Relaxed structures: B2AsSb

Hydrostatic pressure was applied to B2AsSb. The atoms and the lattice relaxed at each pressure.

B2AsSb (R3m), relaxed in rSCAN (GPAW):
{"group": "R3m", "cell": {"a": 3.55, "c": 17.41}, "sites": [["As", "3a", 0, 0, 0.9987], ["B", "3a", 0, 0, 0.3702], ["B", "3a", 0, 0, 0.8804], ["Sb", "3a", 0, 0, 0.5008]]}

B2AsSb (R3m), at 2 GPa, relaxed in PBEsol (VASP):
{"group": "R3m", "cell": {"a": 3.526, "c": 17.315}, "sites": [["As", "3a", 0, 0, 0.9989], ["B", "3a", 0, 0, 0.3697], ["B", "3a", 0, 0, 0.8809], ["Sb", "3a", 0, 0, 0.5005]]}

B2AsSb (R3m), at 2 GPa, relaxed in LDA (Quantum ESPRESSO):
{"group": "R3m", "cell": {"a": 3.501, "c": 17.183}, "sites": [["As", "3a", 0, 0, 0.001], ["B", "3a", 0, 0, 0.1194], ["B", "3a", 0, 0, 0.63], ["Sb", "3a", 0, 0, 0.4995]]}

B2AsSb (R3m), at 4 GPa, relaxed in PBEsol (VASP):
{"group": "R3m", "cell": {"a": 3.508, "c": 17.231}, "sites": [["As", "3a", 0, 0, 0.001], ["B", "3a", 0, 0, 0.1191], ["B", "3a", 0, 0, 0.6303], ["Sb", "3a", 0, 0, 0.4996]]}

B2AsSb (R3m), at 4 GPa, relaxed in LDA (Quantum ESPRESSO):
{"group": "R3m", "cell": {"a": 3.483, "c": 17.104}, "sites": [["As", "3a", 0, 0, 0.999], ["B", "3a", 0, 0, 0.3699], ["B", "3a", 0, 0, 0.8807], ["Sb", "3a", 0, 0, 0.5004]]}

B2AsSb (R3m), at 8 GPa, relaxed in PBEsol (VASP):
{"group": "R3m", "cell": {"a": 3.475, "c": 17.079}, "sites": [["As", "3a", 0, 0, 0.0009], ["B", "3a", 0, 0, 0.1189], ["B", "3a", 0, 0, 0.6304], ["Sb", "3a", 0, 0, 0.4998]]}

B2AsSb (R3m), at 8 GPa, relaxed in LDA (Quantum ESPRESSO):
{"group": "R3m", "cell": {"a": 3.451, "c": 16.956}, "sites": [["As", "3a", 0, 0, 0.9991], ["B", "3a", 0, 0, 0.3698], ["B", "3a", 0, 0, 0.8808], ["Sb", "3a", 0, 0, 0.5002]]}

B2AsSb (R3m), at 8 GPa, relaxed in rSCAN (GPAW):
{"group": "R3m", "cell": {"a": 3.479, "c": 17.084}, "sites": [["As", "3a", 0, 0, 0.9989], ["B", "3a", 0, 0, 0.37], ["B", "3a", 0, 0, 0.8806], ["Sb", "3a", 0, 0, 0.5005]]}
